Relaxed structures: LaCuSbO

The amount of Ge in LaCuSbO was varied, by putting it in place of one Sb atom in cells of 32 and 16 atoms. In each cell the atoms and the lattice relaxed.

LaCuSbO (P4/nmm), relaxed in r2SCAN (GPAW):
{"group": "P4/nmm", "origin": 2, "cell": {"a": 4.079, "c": 9.891}, "sites": [["Cu", "2b", 0.25, 0.75, 0.5], ["La", "2c", 0.25, 0.25, 0.8765], ["O", "2a", 0.25, 0.75, 0], ["Sb", "2c", 0.25, 0.25, 0.3345]]}

Ge substituting for Sb in LaCuSbO (P4/nmm), 12.5% Ge, relaxed in PBE (VASP):
{"group": "I4mm", "cell": {"a": 8.386, "c": 18.521}, "sites": [["Cu", "8d", 0, 0.2441, 0.2569], ["Cu", "8d", 0, 0.2486, 0.7479], ["Ge", "2a", 0, 0, 0.326], ["La", "2a", 0, 0, 0.06], ["La", "2a", 0, 0, 0.5642], ["La", "4b", 0, 0.5, 0.0613], ["La", "8c", 0.2492, 0.2492, 0.4353], ["O", "8d", 0, 0.2473, 0.4998], ["O", "8d", 0, 0.2511, 0.998], ["Sb", "2a", 0, 0, 0.833], ["Sb", "4b", 0, 0.5, 0.3345], ["Sb", "8c", 0.2439, 0.2439, 0.1684]]}

Ge substituting for Sb in LaCuSbO (P4/nmm), 25% Ge, relaxed in PBE (VASP):
{"group": "I4mm", "cell": {"a": 5.988, "c": 17.802}, "sites": [["Cu", "8c", 0.2459, 0.2459, 0.0044], ["Ge", "2a", 0, 0, 0.0722], ["La", "2a", 0, 0, 0.3142], ["La", "2a", 0, 0, 0.8111], ["La", "4b", 0, 0.5, 0.1829], ["O", "8c", 0.2479, 0.2479, 0.2483], ["Sb", "2a", 0, 0, 0.5872], ["Sb", "4b", 0, 0.5, 0.4195]]}
